Relaxed structures: Ag7Cu

One point defect at a time was put into Ag7Cu: Cu vacancy; Ag vacancy (site 2 of 4); B interstitial. The perfect cell has 32 atoms. Its lattice was held, and the atoms relaxed.

Ag7Cu (P4/mmm), relaxed in r2SCAN:
{"group": "P4/mmm", "cell": {"a": 2.894, "c": 15.806}, "sites": [["Ag", "1b", 0, 0, 0.5], ["Ag", "2g", 0, 0, 0.24], ["Ag", "2h", 0.5, 0.5, 0.1095], ["Ag", "2h", 0.5, 0.5, 0.3699], ["Cu", "1a", 0, 0, 0]]}

Ag7Cu (P4/mmm), relaxed in PBEsol:
{"group": "P4/mmm", "cell": {"a": 2.859, "c": 15.659}, "sites": [["Ag", "1b", 0, 0, 0.5], ["Ag", "2g", 0, 0, 0.2405], ["Ag", "2h", 0.5, 0.5, 0.1105], ["Ag", "2h", 0.5, 0.5, 0.3702], ["Cu", "1a", 0, 0, 0]]}

A neutral Cu vacancy in Ag7Cu (P4/mmm), 32-atom cell, relaxed in r2SCAN:
{"group": "I4/mmm", "cell": {"a": 5.789, "c": 31.612}, "sites": [["Ag", "4d", 0, 0.5, 0.25], ["Ag", "4e", 0, 0, 0.119], ["Ag", "4e", 0, 0, 0.2498], ["Ag", "4e", 0, 0, 0.3812], ["Ag", "8g", 0, 0.5, 0.1185], ["Ag", "16m", 0.2464, 0.2464, 0.0529], ["Ag", "16m", 0.2497, 0.2497, 0.3157], ["Cu", "2b", 0, 0, 0.5], ["Cu", "4c", 0, 0.5, 0]]}

A neutral Cu vacancy in Ag7Cu (P4/mmm), 32-atom cell, relaxed in PBEsol:
{"group": "I4/mmm", "cell": {"a": 5.718, "c": 31.319}, "sites": [["Ag", "4d", 0, 0.5, 0.25], ["Ag", "4e", 0, 0, 0.1193], ["Ag", "4e", 0, 0, 0.2498], ["Ag", "4e", 0, 0, 0.381], ["Ag", "8g", 0, 0.5, 0.1188], ["Ag", "16m", 0.2465, 0.2465, 0.0534], ["Ag", "16m", 0.2497, 0.2497, 0.3155], ["Cu", "2b", 0, 0, 0.5], ["Cu", "4c", 0, 0.5, 0]]}

A neutral Ag vacancy (site 2 of 4) in Ag7Cu (P4/mmm), 32-atom cell, relaxed in r2SCAN:
{"group": "I4mm", "cell": {"a": 5.789, "c": 31.612}, "sites": [["Ag", "2a", 0, 0, 0.2489], ["Ag", "2a", 0, 0, 0.3799], ["Ag", "2a", 0, 0, 0.62], ["Ag", "2a", 0, 0, 0.7494], ["Ag", "2a", 0, 0, 0.8802], ["Ag", "4b", 0, 0.5, 0.1199], ["Ag", "4b", 0, 0.5, 0.2487], ["Ag", "4b", 0, 0.5, 0.3801], ["Ag", "8c", 0.2473, 0.2473, 0.1834], ["Ag", "8c", 0.2476, 0.2476, 0.0562], ["Ag", "8c", 0.2497, 0.2497, 0.4458], ["Ag", "8c", 0.25, 0.25, 0.3145], ["Cu", "2a", 0, 0, 0.0009], ["Cu", "2a", 0, 0, 0.501], ["Cu", "4b", 0, 0.5, 0.0013]]}

A neutral Ag vacancy (site 2 of 4) in Ag7Cu (P4/mmm), 32-atom cell, relaxed in PBEsol:
{"group": "I4mm", "cell": {"a": 5.718, "c": 31.319}, "sites": [["Ag", "2a", 0, 0, 0.249], ["Ag", "2a", 0, 0, 0.3797], ["Ag", "2a", 0, 0, 0.6203], ["Ag", "2a", 0, 0, 0.7493], ["Ag", "2a", 0, 0, 0.8799], ["Ag", "4b", 0, 0.5, 0.1202], ["Ag", "4b", 0, 0.5, 0.2488], ["Ag", "4b", 0, 0.5, 0.3798], ["Ag", "8c", 0.2475, 0.2475, 0.1836], ["Ag", "8c", 0.2476, 0.2476, 0.0566], ["Ag", "8c", 0.2497, 0.2497, 0.4453], ["Ag", "8c", 0.2499, 0.2499, 0.8144], ["Cu", "2a", 0, 0, 0.0008], ["Cu", "2a", 0, 0, 0.501], ["Cu", "4b", 0, 0.5, 0.0012]]}

A neutral B interstitial in Ag7Cu (P4/mmm), 32-atom cell, relaxed in r2SCAN:
{"group": "I4/mmm", "cell": {"a": 5.789, "c": 31.612}, "sites": [["Ag", "4e", 0, 0, 0.0669], ["Ag", "4e", 0, 0, 0.1855], ["Ag", "4e", 0, 0, 0.3124], ["Ag", "4e", 0, 0, 0.4458], ["Ag", "8f", 0.25, 0.25, 0.25], ["Ag", "8g", 0, 0.5, 0.057], ["Ag", "8g", 0, 0.5, 0.1866], ["Ag", "16m", 0.2436, 0.2436, 0.3768], ["B", "2a", 0, 0, 0], ["Cu", "8h", 0.2465, 0.2465, 0]]}

A neutral B interstitial in Ag7Cu (P4/mmm), 32-atom cell, relaxed in PBEsol:
{"group": "I4/mmm", "cell": {"a": 5.718, "c": 31.319}, "sites": [["Ag", "4e", 0, 0, 0.0665], ["Ag", "4e", 0, 0, 0.1857], ["Ag", "4e", 0, 0, 0.3124], ["Ag", "4e", 0, 0, 0.4446], ["Ag", "8f", 0.25, 0.25, 0.25], ["Ag", "8g", 0, 0.5, 0.0573], ["Ag", "8g", 0, 0.5, 0.1867], ["Ag", "16m", 0.2444, 0.2444, 0.3766], ["B", "2a", 0, 0, 0], ["Cu", "8h", 0.249, 0.249, 0]]}
